LaLuS3 (P21/m)

This crystal was built from LaLuO3 (P21/m; itself made from La2O3 by substitution) by replacing O by S.

We optimised the atoms and lattice with plane-wave PBE in VASP, keeping the symmetry. For comparison we relaxed it with the machine-learned potential MACE-MPA-0+D3(BJ).

Computing times, on virtual CPUs of a shared server
Method | k-points | One run
PBE (VASP) | 4×6×3 | 4.7 min on 2 CPUs
MACE-MPA-0+D3(BJ) | n/a | under 1 s on 1 CPU
One run is the wall time to compute the 10-atom cell from scratch, at fixed geometry with those k-points, plus any analysis of its bands, orbitals and charges, which differs between methods.

The formation energy's elemental references include the S8 molecule.

data_LaLuS3
_symmetry_space_group_name_H-M 'P21/m'
_symmetry_Int_Tables_number 11
_cell_length_a 6.887
_cell_length_b 4.254
_cell_length_c 8.484
_cell_angle_alpha 90
_cell_angle_beta 95.33
_cell_angle_gamma 90
loop_
_atom_site_label
_atom_site_fract_x
_atom_site_fract_y
_atom_site_fract_z
S1 0.3039 0.75 0.0971
S2 0.0191 0.75 0.6873
S3 0.3763 0.25 0.5817
La1 0.2454 0.25 0.8762
Lu1 0.2377 0.75 0.4228

La has 6 S at 2.73 to 3.09 Å; Lu has 7 S at 2.65 to 2.87 Å.

Property | PBE | MACE-MPA-0+D3(BJ)
Band gap (eV) | 1.89 | n/a
Formation energy (eV/atom) | −2.032 | −2.190
Volume per atom (Å³) | 24.75 | 24.66
Bulk modulus (GPa) | n/a | 55
Harmonic-mean electron mass (m_e) | 0.621 | n/a
Highest TO phonon at Γ (cm⁻¹) | 328 | 336

In PBE the gap is direct; the valence edge is mainly S p; the conduction edge is mainly La d and Lu d. Local-orbital PBEsol+D3(BJ) in the program SIESTA has no result, as it relaxes the crystal to another structure.

At 0 K, PBE finds no imaginary vibration at the zone centre.